Relaxed structures: Cr2Ir9Ni

One point defect at a time was put into Cr2Ir9Ni: Cr vacancy; Ni-on-Cr antisite. The perfect cell has 48 atoms. Its lattice was held, and the atoms relaxed.

Cr2Ir9Ni (P4/mmm), spin-polarized, relaxed in r2SCAN+rVV10 (doubtful):
{"group": "P4/mmm", "cell": {"a": 3.784, "c": 11.359}, "sites": [["Cr", "2g", 0, 0, 0.3301], ["Ir", "1c", 0.5, 0.5, 0], ["Ir", "2e", 0, 0.5, 0.5], ["Ir", "2h", 0.5, 0.5, 0.3337], ["Ir", "4i", 0, 0.5, 0.1673], ["Ni", "1a", 0, 0, 0]]}

A neutral Cr vacancy in Cr2Ir9Ni (P4/mmm), 48-atom cell, spin-polarized, relaxed in r2SCAN (doubtful):
{"group": "I4mm", "cell": {"a": 7.591, "c": 22.79}, "sites": [["Cr", "2a", 0, 0, 0.3345], ["Cr", "2a", 0, 0, 0.6646], ["Cr", "2a", 0, 0, 0.8348], ["Cr", "4b", 0, 0.5, 0.165], ["Cr", "4b", 0, 0.5, 0.333], ["Ir", "8c", 0.2489, 0.2489, 0.167], ["Ir", "8c", 0.2499, 0.2499, 0.8333], ["Ir", "8c", 0.2499, 0.2499, 0.5], ["Ir", "8d", 0, 0.2486, 0.084], ["Ir", "8d", 0, 0.2494, 0.5836], ["Ir", "8d", 0, 0.2495, 0.2497], ["Ir", "8d", 0, 0.2495, 0.7502], ["Ir", "8d", 0, 0.2498, 0.4161], ["Ir", "8d", 0, 0.2501, 0.9168], ["Ni", "2a", 0, 0, 0.0007], ["Ni", "2a", 0, 0, 0.5], ["Ni", "4b", 0, 0.5, 0.0015]]}

A neutral Cr vacancy in Cr2Ir9Ni (P4/mmm), 48-atom cell, spin-polarized, relaxed in PBEsol:
{"group": "I4mm", "cell": {"a": 7.532, "c": 22.612}, "sites": [["Cr", "2a", 0, 0, 0.3347], ["Cr", "2a", 0, 0, 0.6629], ["Cr", "2a", 0, 0, 0.8365], ["Cr", "4b", 0, 0.5, 0.1633], ["Cr", "4b", 0, 0.5, 0.3338], ["Ir", "8c", 0.2494, 0.2494, 0.5], ["Ir", "8c", 0.2495, 0.2495, 0.8329], ["Ir", "8c", 0.2496, 0.2496, 0.6673], ["Ir", "8d", 0, 0.2489, 0.085], ["Ir", "8d", 0, 0.2495, 0.7502], ["Ir", "8d", 0, 0.2496, 0.5851], ["Ir", "8d", 0, 0.2497, 0.4149], ["Ir", "8d", 0, 0.2501, 0.9155], ["Ir", "8d", 0, 0.2506, 0.2503], ["Ni", "2a", 0, 0, 0.0007], ["Ni", "2a", 0, 0, 0.4998], ["Ni", "4b", 0, 0.5, 0.0013]]}

A neutral Cr vacancy in Cr2Ir9Ni (P4/mmm), 48-atom cell, spin-polarized, relaxed in r2SCAN+rVV10 (doubtful):
{"group": "I4mm", "cell": {"a": 7.568, "c": 22.718}, "sites": [["Cr", "2a", 0, 0, 0.3345], ["Cr", "2a", 0, 0, 0.6646], ["Cr", "2a", 0, 0, 0.8348], ["Cr", "4b", 0, 0.5, 0.1649], ["Cr", "4b", 0, 0.5, 0.333], ["Ir", "8c", 0.2489, 0.2489, 0.167], ["Ir", "8c", 0.2498, 0.2498, 0.5], ["Ir", "8c", 0.2498, 0.2498, 0.8332], ["Ir", "8d", 0, 0.2485, 0.0841], ["Ir", "8d", 0, 0.2494, 0.5836], ["Ir", "8d", 0, 0.2494, 0.2497], ["Ir", "8d", 0, 0.2496, 0.7502], ["Ir", "8d", 0, 0.2499, 0.4161], ["Ir", "8d", 0, 0.2501, 0.9168], ["Ni", "2a", 0, 0, 0.0006], ["Ni", "2a", 0, 0, 0.5], ["Ni", "4b", 0, 0.5, 0.0015]]}

A neutral Ni-on-Cr antisite in Cr2Ir9Ni (P4/mmm), 48-atom cell, spin-polarized, relaxed in r2SCAN (doubtful):
{"group": "I4mm", "cell": {"a": 7.591, "c": 22.79}, "sites": [["Cr", "2a", 0, 0, 0.3352], ["Cr", "2a", 0, 0, 0.6647], ["Cr", "2a", 0, 0, 0.835], ["Cr", "4b", 0, 0.5, 0.165], ["Cr", "4b", 0, 0.5, 0.334], ["Ir", "8c", 0.2494, 0.2494, 0.6669], ["Ir", "8c", 0.2499, 0.2499, 0.9999], ["Ir", "8c", 0.25, 0.25, 0.3332], ["Ir", "8d", 0, 0.2496, 0.5836], ["Ir", "8d", 0, 0.2497, 0.0836], ["Ir", "8d", 0, 0.2497, 0.7501], ["Ir", "8d", 0, 0.2499, 0.4164], ["Ir", "8d", 0, 0.2501, 0.25], ["Ir", "8d", 0, 0.2502, 0.9165], ["Ni", "2a", 0, 0, 0.0002], ["Ni", "2a", 0, 0, 0.1652], ["Ni", "2a", 0, 0, 0.4999], ["Ni", "4b", 0, 0.5, 0.0007]]}

A neutral Ni-on-Cr antisite in Cr2Ir9Ni (P4/mmm), 48-atom cell, spin-polarized, relaxed in PBEsol:
{"group": "I4mm", "cell": {"a": 7.532, "c": 22.612}, "sites": [["Cr", "2a", 0, 0, 0.336], ["Cr", "2a", 0, 0, 0.663], ["Cr", "2a", 0, 0, 0.8362], ["Cr", "4b", 0, 0.5, 0.1635], ["Cr", "4b", 0, 0.5, 0.3349], ["Ir", "8c", 0.2472, 0.2472, 0.6672], ["Ir", "8c", 0.2499, 0.2499, 0.4999], ["Ir", "8c", 0.2499, 0.2499, 0.8329], ["Ir", "8d", 0, 0.2493, 0.585], ["Ir", "8d", 0, 0.2496, 0.4151], ["Ir", "8d", 0, 0.25, 0.7502], ["Ir", "8d", 0, 0.2501, 0.9152], ["Ir", "8d", 0, 0.2507, 0.0844], ["Ir", "8d", 0, 0.2508, 0.2501], ["Ni", "2a", 0, 0, 0.0001], ["Ni", "2a", 0, 0, 0.1649], ["Ni", "2a", 0, 0, 0.4996], ["Ni", "4b", 0, 0.5, 0.0014]]}

A neutral Ni-on-Cr antisite in Cr2Ir9Ni (P4/mmm), 48-atom cell, spin-polarized, relaxed in r2SCAN+rVV10 (doubtful):
{"group": "I4mm", "cell": {"a": 7.568, "c": 22.718}, "sites": [["Cr", "2a", 0, 0, 0.3352], ["Cr", "2a", 0, 0, 0.6646], ["Cr", "2a", 0, 0, 0.835], ["Cr", "4b", 0, 0.5, 0.165], ["Cr", "4b", 0, 0.5, 0.334], ["Ir", "8c", 0.2494, 0.2494, 0.6669], ["Ir", "8c", 0.25, 0.25, 0.3332], ["Ir", "8c", 0.25, 0.25, 0.9999], ["Ir", "8d", 0, 0.2496, 0.5836], ["Ir", "8d", 0, 0.2497, 0.0836], ["Ir", "8d", 0, 0.2497, 0.7501], ["Ir", "8d", 0, 0.2499, 0.4164], ["Ir", "8d", 0, 0.2501, 0.25], ["Ir", "8d", 0, 0.2501, 0.9164], ["Ni", "2a", 0, 0, 0.0002], ["Ni", "2a", 0, 0, 0.1652], ["Ni", "2a", 0, 0, 0.4999], ["Ni", "4b", 0, 0.5, 0.0007]]}
